Relaxed structures: LaPdMnGe2

In LaPdMnGe2, a fraction x of the Pd atoms was replaced by Ni. Every composition used one cell of 10 atoms with 2 of these sites, and the atoms and the lattice relaxed.

LaPdMnGe2 (F222), spin-polarized, relaxed in PBEsol:
{"group": "F222", "cell": {"a": 5.985, "b": 5.992, "c": 10.424}, "sites": [["Ge", "8g", 0, 0, 0.3784], ["La", "4a", 0, 0, 0], ["Mn", "4d", 0.25, 0.25, 0.75], ["Pd", "4c", 0.25, 0.25, 0.25]]}

LaPdMnGe2 (F222), spin-polarized, relaxed in HISS:
{"group": "F222", "cell": {"a": 6.036, "b": 6.048, "c": 10.827}, "sites": [["Ge", "8g", 0, 0, 0.3852], ["La", "4a", 0, 0, 0], ["Mn", "4c", 0.25, 0.25, 0.25], ["Pd", "4d", 0.25, 0.25, 0.75]]}

La2NiPdMn2Ge4 (C222), spin-polarized, relaxed in r2SCAN:
{"group": "C222", "cell": {"a": 6.017, "b": 10.509, "c": 5.999}, "sites": [["Ge", "8l", 0.2408, 0.3725, 0.2396], ["La", "4k", 0.25, 0.25, 0.7467], ["Mn", "2a", 0, 0, 0], ["Mn", "2c", 0, 0.5, 0.5], ["Ni", "2b", 0, 0.5, 0], ["Pd", "2d", 0, 0, 0.5]]}

La2NiPdMn2Ge4 (C222), spin-polarized, relaxed in HISS (doubtful):
{"group": "C222", "cell": {"a": 5.998, "b": 10.675, "c": 5.992}, "sites": [["Ge", "8l", 0.2413, 0.3675, 0.24], ["La", "4k", 0.25, 0.25, 0.7469], ["Mn", "2a", 0, 0, 0], ["Mn", "2c", 0, 0.5, 0.5], ["Ni", "2b", 0, 0.5, 0], ["Pd", "2d", 0, 0, 0.5]]}

La2NiPdMn2Ge4 (C222), spin-polarized, relaxed in HSE06 (doubtful):
{"group": "C222", "cell": {"a": 6.004, "b": 10.665, "c": 5.99}, "sites": [["Ge", "8l", 0.2416, 0.3688, 0.2406], ["La", "4k", 0.25, 0.25, 0.747], ["Mn", "2a", 0, 0, 0], ["Mn", "2c", 0, 0.5, 0.5], ["Ni", "2b", 0, 0.5, 0], ["Pd", "2d", 0, 0, 0.5]]}

LaNiMnGe2 (F222), spin-polarized, relaxed in PBEsol:
{"group": "F222", "cell": {"a": 5.868, "b": 5.884, "c": 10.159}, "sites": [["Ge", "8g", 0, 0, 0.3713], ["La", "4a", 0, 0, 0], ["Mn", "4d", 0.25, 0.25, 0.75], ["Ni", "4c", 0.25, 0.25, 0.25]]}

LaNiMnGe2 (F222), spin-polarized, relaxed in r2SCAN:
{"group": "F222", "cell": {"a": 5.934, "b": 5.954, "c": 10.418}, "sites": [["Ge", "8g", 0, 0, 0.3745], ["La", "4a", 0, 0, 0], ["Mn", "4c", 0.25, 0.25, 0.25], ["Ni", "4d", 0.25, 0.25, 0.75]]}

LaNiMnGe2 (started in F222), spin-polarized, relaxed in HISS (doubtful):
{"group": "I-4m2", "cell": {"a": 4.199, "c": 10.563}, "sites": [["Ge", "4e", 0, 0, 0.3803], ["La", "2a", 0, 0, 0], ["Mn", "2d", 0, 0.5, 0.75], ["Ni", "2c", 0, 0.5, 0.25]]}

LaNiMnGe2 (F222), spin-polarized, relaxed in HSE06 (doubtful):
{"group": "F222", "cell": {"a": 5.934, "b": 5.941, "c": 10.571}, "sites": [["Ge", "8g", 0, 0, 0.3792], ["La", "4a", 0, 0, 0], ["Mn", "4c", 0.25, 0.25, 0.25], ["Ni", "4d", 0.25, 0.25, 0.75]]}
